MgLu2Zn (Fm-3m)

This crystal was built from MgLa2Zn (Fm-3m) by replacing La by Lu.

Method
Structure relaxed by PBEsol in our DFT code. Relaxed separately: the hybrid HSE06 (our DFT code).

Computing times, on virtual CPUs of a shared AMD EPYC server
Method | k-points | One run
PBEsol (our DFT code) | 8×8×8 | 16 s on 1 CPU
r2SCAN (our DFT code) | 8×8×8 | 17 s on 1 CPU
MS0 (VASP) | 8×8×8 | not given
HISS (our DFT code) | 7×7×7 | 23 s on 4 CPUs
HSE06 (our DFT code) | 7×7×7 | 22 s on 4 CPUs
One run is the wall time to compute the 4-atom cell from scratch, at fixed geometry with those k-points, plus any analysis of its bands, orbitals and charges, which differs between methods.

The plasma energy is the unscreened one, from the bands' slopes on the Fermi surface, which was sampled on a fine grid of its own, and not on the k-mesh. It is not the plasmon's energy, which is shifted by transitions between bands. Among metals that have been measured, Drude fits to optical data mostly come within 10% of such values for simple and noble metals. They are up to about 40% lower for transition metals and their compounds, and lower still for strongly correlated ones. The resistivity is only the part that phonons cause in a perfect, ordered crystal, by the Boltzmann equation with harmonic phonons and no thermal expansion. In tests, half of 74 compounds measured 1.1 to 2 times r2SCAN's value, or 1.2 to 2.1 times PBEsol's, in part from their defects. A quarter measured more, carbides often several times as much, and a few about a third less than was computed. HSE06 tends to make a metal's bands too wide and its moments too large, so a GGA is often nearer to measurement.

Properties
Property | PBEsol | HSE06
Formation energy (eV/atom) | −0.133 | −0.185
Volume per atom (Å³) | 22.20 | 23.72
Resistivity from phonons at 300 K (mean over directions), in μΩ cm | 46.6 | n/a
Drude plasma energy (mean over directions), in eV | 3.46 | n/a

It has no band gap in PBEsol, and the states at the Fermi level are mainly Lu d. It has none in HISS or HSE06 either.

Stability
At 0 K, PBEsol finds no imaginary vibration in a supercell of 32 atoms.

Structure
data_MgLu2Zn
_symmetry_space_group_name_H-M 'Fm-3m'
_symmetry_Int_Tables_number 225
_cell_length_a 7.082
_cell_length_b 7.082
_cell_length_c 7.082
_cell_angle_alpha 90
_cell_angle_beta 90
_cell_angle_gamma 90
loop_
_atom_site_label
_atom_site_fract_x
_atom_site_fract_y
_atom_site_fract_z
Mg1 0 0 0
Zn1 0 0 0.5
Lu1 0.25 0.25 0.25